Computed properties of CdHgAsBr (P3m1)

This crystal was derived from CdHgAsCl (P3m1; itself made from CdS by substitution) by replacing Cl by Br.

Method
We optimised the atoms and lattice with plane-wave PBE+D3(BJ) in VASP, keeping the symmetry.

Computing times, on virtual CPUs of a shared server
Method | k-points | One run
PBE+D3(BJ) (VASP) | 11×11×6 | not given
r2SCAN+D3(BJ) (GPAW) | 11×11×6 | 4.3 min on 2 CPUs
One run is the wall time to compute the 4-atom cell from scratch, at fixed geometry with those k-points, plus any analysis of its bands, orbitals and charges, which differs between methods.

A machine-learned potential finds that this structure, once disturbed, distorts and gains at least 50 meV per atom. The density of states is a broadened average over interpolated bands, and can be 20% or more from the value at the Fermi level itself. The formation energy's elemental references include the Br2 molecule.

Structure
data_CdHgAsBr
_symmetry_space_group_name_H-M 'P3m1'
_symmetry_Int_Tables_number 156
_cell_length_a 4.487
_cell_length_b 4.487
_cell_length_c 7.296
_cell_angle_alpha 90
_cell_angle_beta 90
_cell_angle_gamma 120
loop_
_atom_site_label
_atom_site_fract_x
_atom_site_fract_y
_atom_site_fract_z
Br1 0.3333 0.6667 0.8782
As1 0 0 0.4057
Cd1 0 0 0.0515
Hg1 0.3333 0.6667 0.4186

Properties
Property | PBE+D3(BJ)
Formation energy (eV/atom) | −0.241
Volume per atom (Å³) | 31.81
Density of states at E_F (states/eV per atom) | 0.13

It has no band gap in PBE+D3(BJ).